Relaxed structures: MnPtO4

In MnPtO4, every O atom was replaced by S or Se. Each began in the structure of MnPtO4, and the atoms and the lattice relaxed within its symmetry.

MnPtO4 (P-1), spin-polarized, relaxed in rVV10:
{"group": "P-1", "cell": {"a": 3.04, "b": 5.234, "c": 5.254, "alpha": 60.41, "beta": 73.19, "gamma": 73.13}, "sites": [["Mn", "1a", 0, 0, 0], ["O", "2i", 0.1131, 0.5695, 0.2041], ["O", "2i", 0.3896, 0.9589, 0.262], ["Pt", "1h", 0.5, 0.5, 0.5]]}

MnPtO4 (P-1), spin-polarized, relaxed in r2SCAN+rVV10:
{"group": "P-1", "cell": {"a": 2.982, "b": 5.173, "c": 5.204, "alpha": 60.36, "beta": 73.36, "gamma": 90.0}, "sites": [["Mn", "1a", 0, 0, 0], ["O", "2i", 0.112, 0.7939, 0.7758], ["O", "2i", 0.3903, 0.7376, 0.2196], ["Pt", "1e", 0.5, 0.5, 0]]}

MnPtSe4 (P-1), spin-polarized, relaxed in r2SCAN+rVV10:
{"group": "P-1", "cell": {"a": 3.655, "b": 6.295, "c": 6.608, "alpha": 118.11, "beta": 106.05, "gamma": 90.03}, "sites": [["Mn", "1a", 0, 0, 0], ["Pt", "1e", 0.5, 0.5, 0], ["Se", "2i", 0.1224, 0.4546, 0.2448], ["Se", "2i", 0.3782, 0.0418, 0.754]]}
